Orthorhombic La2Pt2SiGe3 from first principles

This crystal was derived from LaPtSi2 (Cmcm) by replacing 75% of the Si by Ge in an ordered pattern.

How was it computed?
r2SCAN: meta-GGA DFT (VASP), gave the structure
PBEsol: plane-wave DFT (VASP), relaxed for itself
PET-OMat-S: machine-learned potential, relaxed for itself
BEEF-vdW: plane-wave DFT (VASP), at the r2SCAN geometry

Computing times, on virtual CPUs of a shared AMD EPYC server
Method | k-points | One run
r2SCAN (VASP) | 9×9×9 | 3 min on 16 CPUs
PBEsol (VASP) | 9×9×9 | 2.7 min on 8 CPUs
BEEF-vdW (VASP) | 9×9×9 | 9.4 min on 2 CPUs
PET-OMat-S | n/a | under 1 s on 1 CPU
One run is the wall time to compute the 8-atom cell from scratch, at fixed geometry with those k-points, plus any analysis of its bands, orbitals and charges, which differs between methods.

BEEF-vdW is a GGA with nonlocal correlation for dispersion forces, fitted with surface chemistry in mind. The density of states is a broadened average over interpolated bands, and can be 20% or more from the value at the Fermi level itself.

What does the calculation predict?
Property | Method and value
Formation energy (eV/atom) | r2SCAN gives −1.023, PBEsol gives −0.981, PET-OMat-S gives −0.947
Volume per atom (Å³) | r2SCAN gives 20.81, PBEsol gives 20.31, PET-OMat-S gives 21.09
Bulk modulus (GPa) | PET-OMat-S gives 97
Density of states within 0.4 eV of E_F (states/eV per atom) | r2SCAN gives 0.36, PBEsol gives 0.38, BEEF-vdW gives 0.41

It has no band gap in r2SCAN.

What is known of its stability?
At 0 K, PET-OMat-S finds no imaginary vibration in a supercell of 32 atoms. Its r2SCAN energy of mixing from LaPtSi2 and LaPtGe2 in the Cmcm structure is +25 meV/atom.

Where are the atoms?
The crystal is orthorhombic (Amm2). Its primitive cell in fractional coordinates:
a, b, c = 4.384, 4.426, 8.862 Å; α, β, γ = 75.54°, 90°, 90°
Ge 0.75 0.5337 0.9327
Ge 0.75 0.2499 0.5002
Ge 0.25 0.751 0.4981
Si 0.25 0.4631 0.0738
La 0.75 0.8925 0.215
La 0.25 0.1071 0.7858
Pt 0.75 0.6781 0.6438
Pt 0.25 0.3247 0.3507